Crystal record: Li3LuBi2 (P-3m1)

Li3LuBi2 was built from Li3YBi2 (P-3m1) by replacing Y by Lu.

The geometry is from PBEsol (VASP, 520 eV cutoff) under symmetry constraints. Single-point runs followed with the hybrid HSE06 (VASP). Values from the machine-learned potential SevenNet-0 and r2SCAN (VASP) follow a separate relaxation.

Computing times, on virtual CPUs of a shared Intel Xeon server
Method | k-points | One run
PBEsol (VASP) | 9×9×5 | 68 s on 2 CPUs
r2SCAN-L (VASP) | 9×9×5 | 22 min on 1 CPU
r2SCAN (VASP) | 9×9×5 | 69 s on 6 CPUs
HSE06 (VASP) | 10×10×6 | 45 min on 16 CPUs
SevenNet-0 | n/a | under 1 s on 1 CPU
One run is the wall time to compute the 6-atom cell from scratch, at fixed geometry with those k-points, plus any analysis of its bands, orbitals and charges, which differs between methods. HSE06 (VASP) takes its exact exchange from every second k-point along each axis.

HSE06 tends to make a metal's bands too wide and its moments too large, so a GGA is often nearer to measurement. The density of states is a broadened average over interpolated bands, and can be 20% or more from the value at the Fermi level itself.

The crystal is trigonal, P-3m1 (No. 164), with a = 4.576 Å, c = 7.078 Å. Its sites are Li 1a (0, 0, 0), 2d (1/3, 2/3, 0.154); Lu 1b (0, 0, 1/2); Bi 2d (2/3, 1/3, 0.258).

At 0 K, SevenNet-0 finds no imaginary vibration in a supercell of 48 atoms.

Method | Formation energy (eV/atom) | Volume per atom (Å³) | Bulk modulus (GPa) | Density of states at E_F (states/eV per atom)
PBEsol | −0.647 | 21.39 | n/a | 0.10
HSE06 | n/a | n/a | n/a | 0.04
SevenNet-0 | −0.611 | 22.38 | 43 | n/a
r2SCAN | −0.758 | 22.03 | n/a | 0.04

It has no band gap in PBEsol, and the states at the Fermi level are mainly Lu d and Bi p. It has none in HSE06 either.